Orthorhombic Pb2SnS4 from first principles

This crystal was built from Sr2SnS4 (Ama2) by replacing Sr by Pb.

The geometry is from PBE (Quantum ESPRESSO, 40 Ry cutoff) under symmetry constraints. Single-point runs followed with the hybrid HSE06@PBE (GPAW) and GLLB-SC (GPAW). Values from the machine-learned potential PET-MAD-S 1.6 follow a separate relaxation.

Computing times, on virtual CPUs of a shared server
Method | k-points | One run
PBE (Quantum ESPRESSO) | 3×5×5 | not given
GLLB-SC (GPAW) | 3×5×5 | 4.8 min on 2 CPUs
rSCAN (VASP) | 3×5×5 | not given
HSE06@PBE (GPAW) | 2×3×3 | 5.1 min on 4 CPUs
PET-MAD-S 1.6 | n/a | under 1 s on 1 CPU
One run is the wall time to compute the 14-atom cell from scratch, at fixed geometry with those k-points, plus any analysis of its bands, orbitals and charges, which differs between methods.

The HSE06@PBE k-mesh misses a band edge, which was reached by a step of 0.08 eV along the PBE bands. Spin-orbit coupling is left out of the properties listed below, though the crystal holds Pb. The formation energy's elemental references include the S8 molecule. In PBE, the valence edge lies off the points of symmetry and was only roughly located, which at times puts the hole mass 10% or more off.

data_Pb2SnS4
_symmetry_space_group_name_H-M 'Ama2'
_symmetry_Int_Tables_number 40
_cell_length_a 9.931
_cell_length_b 10.456
_cell_length_c 7.447
_cell_angle_alpha 90
_cell_angle_beta 90
_cell_angle_gamma 90
loop_
_atom_site_label
_atom_site_fract_x
_atom_site_fract_y
_atom_site_fract_z
S1 0.0539 0.2659 0.3695
S2 0.75 0.0502 0.4659
S3 0.25 0.0677 0.0156
Pb1 0 0 0.2218
Pb2 0.25 0.185 0.6525
Sn1 0.25 0.2718 0.1757

Sn has 4 S at 2.43 to 2.45 Å.

At 0 K, PET-MAD-S 1.6 finds a vibration that is very soft or unstable.

Property | Method and value
Band gap (eV) | PBE gives 1.70, HSE06@PBE gives 2.43, GLLB-SC gives 3.14
Formation energy (eV/atom) | PBE gives −0.444, PET-MAD-S 1.6 gives −0.595
Volume per atom (Å³) | PBE gives 27.62, PET-MAD-S 1.6 gives 26.97
Bulk modulus (GPa) | PET-MAD-S 1.6 gives 30
Harmonic-mean hole mass (m_e) | PBE gives 0.95

In PBE the gap is indirect; the valence edge is mainly S p.